Relaxed structures: InGaTe2

Sheets with different numbers of (001) layers were taken from layered InGaTe2, stacked as in the bulk. Indices refer to the conventional cell of the ordered crystal (Pm). On the hexagonal axes of the simpler crystal in which Ga and In aren't told apart, (001) is of the type {0001}. Each sheet stands free in vacuum, and its atoms and in-plane lattice relaxed.

A sheet of InGaTe2 (Pm), 1 layer, relaxed in PBE+D3(BJ) (GPAW):
8
Lattice="4.174 0 0 0 7.2425 0 0 0 18.333" pbc="T T F"
Te 0 0.032 6.498
Te 2.087 3.568 6.524
Ga 0 2.388 7.754
In 2.087 6.034 7.975
In 0 2.413 10.368
Ga 2.087 6.009 10.589
Te 2.087 3.653 11.846
Te 0 7.19 11.82

A sheet of InGaTe2 (Pm), 2 layers, relaxed in PBE+D3(BJ) (GPAW):
16
Lattice="4.1777 0 0 0 7.249 0 0 0 26.826" pbc="T T F"
Te 0 0.029 6.492
Te 2.089 3.57 6.524
Ga 0 2.385 7.748
In 2.089 6.04 7.971
In 0 2.407 10.361
Ga 2.089 6.016 10.584
Te 2.089 3.654 11.83
Te 0 7.193 11.818
Te 0 2.432 15.002
Te 2.089 5.981 15.031
Ga 0 4.792 16.249
In 2.089 1.197 16.478
In 0 4.817 18.862
Ga 2.089 1.171 19.09
Te 0 2.352 20.317
Te 2.089 6.059 20.337
